Relaxed structures: Cd2Zn2SeTe3

In Cd2Zn2SeTe3, every Zn atom was replaced by Be, Mg, Mn or Hg. Each began in the structure of Cd2Zn2SeTe3, and the atoms and the lattice relaxed within its symmetry.

Cd2Zn2SeTe3 (P3m1), relaxed in vdW-DF3-opt1 (Quantum ESPRESSO):
{"group": "P3m1", "cell": {"a": 4.341, "c": 14.448}, "sites": [["Cd", "1b", "1/3", "2/3", 0.0008], ["Cd", "1b", "1/3", "2/3", 0.5136], ["Se", "1b", "1/3", "2/3", 0.6952], ["Te", "1b", "1/3", "2/3", 0.1938], ["Te", "1c", "2/3", "1/3", 0.4337], ["Te", "1c", "2/3", "1/3", 0.9211], ["Zn", "1c", "2/3", "1/3", 0.2525], ["Zn", "1c", "2/3", "1/3", 0.7394]]}

Cd2Zn2SeTe3 (P3m1), relaxed in r2SCAN+rVV10 (our DFT code):
{"group": "P3m1", "cell": {"a": 4.355, "c": 14.504}, "sites": [["Cd", "1b", "1/3", "2/3", 0.0007], ["Cd", "1b", "1/3", "2/3", 0.5137], ["Se", "1b", "1/3", "2/3", 0.6952], ["Te", "1b", "1/3", "2/3", 0.1937], ["Te", "1c", "2/3", "1/3", 0.4337], ["Te", "1c", "2/3", "1/3", 0.9209], ["Zn", "1c", "2/3", "1/3", 0.2525], ["Zn", "1c", "2/3", "1/3", 0.7394]]}

Cd2Zn2SeTe3 (P3m1), relaxed in HSE03 (our DFT code):
{"group": "P3m1", "cell": {"a": 4.408, "c": 14.596}, "sites": [["Cd", "1b", "1/3", "2/3", 0.5128], ["Cd", "1b", "1/3", "2/3", 0.9998], ["Se", "1b", "1/3", "2/3", 0.6946], ["Te", "1b", "1/3", "2/3", 0.1934], ["Te", "1c", "2/3", "1/3", 0.4348], ["Te", "1c", "2/3", "1/3", 0.9222], ["Zn", "1c", "2/3", "1/3", 0.2525], ["Zn", "1c", "2/3", "1/3", 0.7399]]}

Cd2Be2SeTe3 (P3m1), relaxed in r2SCAN+rVV10 (our DFT code):
{"group": "P3m1", "cell": {"a": 4.171, "c": 14.212}, "sites": [["Be", "1c", "2/3", "1/3", 0.2527], ["Be", "1c", "2/3", "1/3", 0.7419], ["Cd", "1b", "1/3", "2/3", 0.0048], ["Cd", "1b", "1/3", "2/3", 0.5163], ["Se", "1b", "1/3", "2/3", 0.6998], ["Te", "1b", "1/3", "2/3", 0.1998], ["Te", "1c", "2/3", "1/3", 0.423], ["Te", "1c", "2/3", "1/3", 0.9116]]}

Cd2Be2SeTe3 (P3m1), relaxed in HSE03 (our DFT code):
{"group": "P3m1", "cell": {"a": 4.194, "c": 14.239}, "sites": [["Be", "1c", "2/3", "1/3", 0.2528], ["Be", "1c", "2/3", "1/3", 0.7424], ["Cd", "1b", "1/3", "2/3", 0.0043], ["Cd", "1b", "1/3", "2/3", 0.5157], ["Se", "1b", "1/3", "2/3", 0.7], ["Te", "1b", "1/3", "2/3", 0.2003], ["Te", "1c", "2/3", "1/3", 0.4229], ["Te", "1c", "2/3", "1/3", 0.9117]]}

Cd2Mg2SeTe3 (P3m1), relaxed in r2SCAN+rVV10 (our DFT code):
{"group": "P3m1", "cell": {"a": 4.496, "c": 14.701}, "sites": [["Cd", "1b", "1/3", "2/3", 0.514], ["Cd", "1b", "1/3", "2/3", 0.9967], ["Mg", "1c", "2/3", "1/3", 0.2524], ["Mg", "1c", "2/3", "1/3", 0.7354], ["Se", "1b", "1/3", "2/3", 0.6942], ["Te", "1b", "1/3", "2/3", 0.1887], ["Te", "1c", "2/3", "1/3", 0.4427], ["Te", "1c", "2/3", "1/3", 0.9259]]}

Cd2Mg2SeTe3 (P3m1), relaxed in HSE03 (our DFT code):
{"group": "P3m1", "cell": {"a": 4.528, "c": 14.778}, "sites": [["Cd", "1b", "1/3", "2/3", 0.5134], ["Cd", "1b", "1/3", "2/3", 0.9965], ["Mg", "1c", "2/3", "1/3", 0.2524], ["Mg", "1c", "2/3", "1/3", 0.7359], ["Se", "1b", "1/3", "2/3", 0.6937], ["Te", "1b", "1/3", "2/3", 0.189], ["Te", "1c", "2/3", "1/3", 0.4427], ["Te", "1c", "2/3", "1/3", 0.9263]]}

Cd2Mn2SeTe3 (P3m1), spin-polarized, not the ground state, relaxed in r2SCAN+rVV10 (our DFT code):
{"group": "P3m1", "cell": {"a": 4.464, "c": 14.55}, "sites": [["Cd", "1b", "1/3", "2/3", 0.5145], ["Cd", "1b", "1/3", "2/3", 0.9974], ["Mn", "1c", "2/3", "1/3", 0.2528], ["Mn", "1c", "2/3", "1/3", 0.7347], ["Se", "1b", "1/3", "2/3", 0.6962], ["Te", "1b", "1/3", "2/3", 0.1911], ["Te", "1c", "2/3", "1/3", 0.4402], ["Te", "1c", "2/3", "1/3", 0.9233]]}

Cd2Mn2SeTe3 (P3m1), spin-polarized, not the ground state, relaxed in HSE03 (our DFT code):
{"group": "P3m1", "cell": {"a": 4.515, "c": 14.695}, "sites": [["Cd", "1b", "1/3", "2/3", 0.5134], ["Cd", "1b", "1/3", "2/3", 0.9968], ["Mn", "1c", "2/3", "1/3", 0.2527], ["Mn", "1c", "2/3", "1/3", 0.7357], ["Se", "1b", "1/3", "2/3", 0.6947], ["Te", "1b", "1/3", "2/3", 0.1904], ["Te", "1c", "2/3", "1/3", 0.4413], ["Te", "1c", "2/3", "1/3", 0.9251]]}

Cd2Hg2SeTe3 (P3m1), relaxed in vdW-DF3-opt1 (Quantum ESPRESSO):
{"group": "P3m1", "cell": {"a": 4.533, "c": 14.851}, "sites": [["Cd", "1b", "1/3", "2/3", 0.5104], ["Cd", "1b", "1/3", "2/3", 0.9965], ["Hg", "1c", "2/3", "1/3", 0.2549], ["Hg", "1c", "2/3", "1/3", 0.7395], ["Se", "1b", "1/3", "2/3", 0.6881], ["Te", "1b", "1/3", "2/3", 0.186], ["Te", "1c", "2/3", "1/3", 0.4443], ["Te", "1c", "2/3", "1/3", 0.9304]]}

Cd2Hg2SeTe3 (P3m1), relaxed in r2SCAN+rVV10 (our DFT code):
{"group": "P3m1", "cell": {"a": 4.542, "c": 14.866}, "sites": [["Cd", "1b", "1/3", "2/3", 0.5104], ["Cd", "1b", "1/3", "2/3", 0.9965], ["Hg", "1c", "2/3", "1/3", 0.2547], ["Hg", "1c", "2/3", "1/3", 0.7395], ["Se", "1b", "1/3", "2/3", 0.6884], ["Te", "1b", "1/3", "2/3", 0.1864], ["Te", "1c", "2/3", "1/3", 0.4439], ["Te", "1c", "2/3", "1/3", 0.9301]]}

Cd2Hg2SeTe3 (P3m1), relaxed in HSE03 (our DFT code):
{"group": "P3m1", "cell": {"a": 4.579, "c": 14.973}, "sites": [["Cd", "1b", "1/3", "2/3", 0.51], ["Cd", "1b", "1/3", "2/3", 0.9966], ["Hg", "1c", "2/3", "1/3", 0.2542], ["Hg", "1c", "2/3", "1/3", 0.7402], ["Se", "1b", "1/3", "2/3", 0.6882], ["Te", "1b", "1/3", "2/3", 0.1868], ["Te", "1c", "2/3", "1/3", 0.4435], ["Te", "1c", "2/3", "1/3", 0.9304]]}

Cd2Mn2SeTe3 (P3m1), held on the lattice of Cd2Zn2SeTe3, spin-polarized, relaxed in r2SCAN+rVV10 (our DFT code):
{"group": "P3m1", "cell": {"a": 4.355, "c": 14.5}, "sites": [["Cd", "1b", "1/3", "2/3", 0.5165], ["Cd", "1b", "1/3", "2/3", 0.9987], ["Mn", "1c", "2/3", "1/3", 0.2541], ["Mn", "1c", "2/3", "1/3", 0.7348], ["Se", "1b", "1/3", "2/3", 0.6963], ["Te", "1b", "1/3", "2/3", 0.1896], ["Te", "1c", "2/3", "1/3", 0.4389], ["Te", "1c", "2/3", "1/3", 0.9211]]}

Cd2Mn2SeTe3 (P3m1), held on the lattice of Cd2Zn2SeTe3, spin-polarized, relaxed in HSE03 (our DFT code):
{"group": "P3m1", "cell": {"a": 4.408, "c": 14.593}, "sites": [["Cd", "1b", "1/3", "2/3", 0.5151], ["Cd", "1b", "1/3", "2/3", 0.9979], ["Mn", "1c", "2/3", "1/3", 0.2537], ["Mn", "1c", "2/3", "1/3", 0.7355], ["Se", "1b", "1/3", "2/3", 0.6951], ["Te", "1b", "1/3", "2/3", 0.1893], ["Te", "1c", "2/3", "1/3", 0.4402], ["Te", "1c", "2/3", "1/3", 0.9232]]}
